Cubic Nb6AlSnC2 from first principles

This crystal was modelled from Ti3AlC (Pm-3m) by replacing 50% of the Al by Sn in an ordered pattern, then replacing Ti by Nb.

Method
r2SCAN: meta-GGA DFT (our DFT code), gave the structure
HSE06: hybrid DFT (our DFT code), at the r2SCAN geometry
PBEsol: plane-wave DFT (our DFT code), relaxed for itself

Computing times, on virtual CPUs of a shared AMD EPYC server
Method | k-points | One run
r2SCAN (our DFT code) | 7×7×7 | 35 s on 1 CPU
r2SCAN (VASP) | 7×7×7 | not given
PBEsol (our DFT code) | 7×7×7 | 25 s on 1 CPU
r2SCAN+rVV10 (VASP) | 7×7×7 | not given
HSE06 (our DFT code) | 7×7×7 | 2 min on 8 CPUs
HISS (our DFT code) | 7×7×7 | 2 min on 8 CPUs
PBEsol+DMFT (w2dynamics) | 10×10×10 | not given
One run is the wall time to compute the 10-atom cell from scratch, at fixed geometry with those k-points, plus any analysis of its bands, orbitals and charges, which differs between methods. DMFT's k-points and times are for primitive cells, which can have fewer atoms, and one run covers its bands and all the iterations of its loop.

A machine-learned potential finds that this structure, once disturbed, distorts and gains at least 107 meV per atom. The formation energy's elemental references include diamond-cubic C. HSE06 tends to make a metal's bands too wide and its moments too large, so a GGA is often nearer to measurement. The density of states is a broadened average over interpolated bands, and can be 20% or more from the value at the Fermi level itself.

Properties
Property | r2SCAN | HSE06 | PBEsol
Formation energy (eV/atom) | −0.225 | n/a | −0.218
Volume per atom (Å³) | 16.12 | n/a | 15.78
Bulk modulus (GPa) | n/a | n/a | 201
Density of states at E_F (states/eV per atom) | 1.43 | 1.21 | 1.46
Highest phonon at Γ (cm⁻¹) | n/a | n/a | 664

It has no band gap in r2SCAN, and the states at the Fermi level are mainly Nb d. It has none in HSE06 or HISS either. Dynamical mean-field theory (PBEsol+DMFT in w2dynamics; U = 3 eV and J = 0.48 eV on Nb d) describes the paramagnet at 600 K. Such results depend on U and J. The paramagnet is a Fermi liquid. It has a mass enhancement of 1.2 and no large unscreened d moment.

Stability
At 0 K, PBEsol finds it unstable, with imaginary vibration at the zone centre (down to 82i cm⁻¹).

Structure
The crystal is cubic (Fm-3m). Its primitive cell in JSON:
{"lattice_angstrom": [[4.3195, 0.0, 4.3195], [0.0, 4.3195, 4.3195], [0.0, -4.3195, 4.3195]], "species": ["C", "C", "Sn", "Al", "Nb", "Nb", "Nb", "Nb", "Nb", "Nb"], "fractional": [[0.5, 0.25, 0.75], [0.5, 0.75, 0.25], [0.0, 0.0, 0.0], [0.0, 0.5, 0.5], [0.0, 0.5, 0.0], [0.0, 0.0, 0.5], [0.5, 0.0, 0.0], [0.5, 0.5, 0.5], [0.5, 0.0, 0.5], [0.5, 0.5, 0.0]]}